Relaxed structures: MoIr2Co

Superlattices of MoIr2Co and TaIr2Co were built with (100) interfaces. Each has n planes of Mo and then n of Ta, and n was varied. Indices refer to the conventional cell of the ordered crystal (Ama2). On the hexagonal axes of the simpler crystal in which Co and Ir aren't told apart, (100) is of the type {0001}. Each stands free: its atoms and lattice relaxed, so the two kinds of layer share one in-plane lattice. The two pure crystals are given unstrained, in the same structure.

TaMoIr4Co2 (Pm), 1 + 1 superlattice, relaxed in PBEsol (VASP):
{"group": "Pm", "cell": {"a": 5.374, "b": 4.313, "c": 5.397, "beta": 119.84}, "sites": [["Co", "1a", 0.3204, 0, 0.1612], ["Co", "1b", 0.1681, 0.5, 0.8457], ["Ir", "1a", 0.32, 0, 0.6711], ["Ir", "1a", 0.8245, 0, 0.1658], ["Ir", "1b", 0.6421, 0.5, 0.3211], ["Ir", "1b", 0.6542, 0.5, 0.8377], ["Mo", "1b", 0.1639, 0.5, 0.3275], ["Ta", "1a", 0.8328, 0, 0.6699]]}

TaMoIr4Co2 (C2), 2 + 2 superlattice, relaxed in PBEsol (VASP):
{"group": "C2", "cell": {"a": 9.362, "b": 5.374, "c": 8.626, "beta": 90.01}, "sites": [["Co", "4c", 0.0781, 0.7586, 0.8778], ["Co", "4c", 0.0799, 0.7561, 0.3718], ["Ir", "4c", 0.0819, 0.2611, 0.8771], ["Ir", "4c", 0.0822, 0.2619, 0.3727], ["Ir", "4c", 0.1625, 0.5156, 0.6275], ["Ir", "4c", 0.1625, 0.5184, 0.1226], ["Mo", "4c", 0.1641, 0.0011, 0.1257], ["Ta", "4c", 0.1646, 0.0011, 0.6242]]}
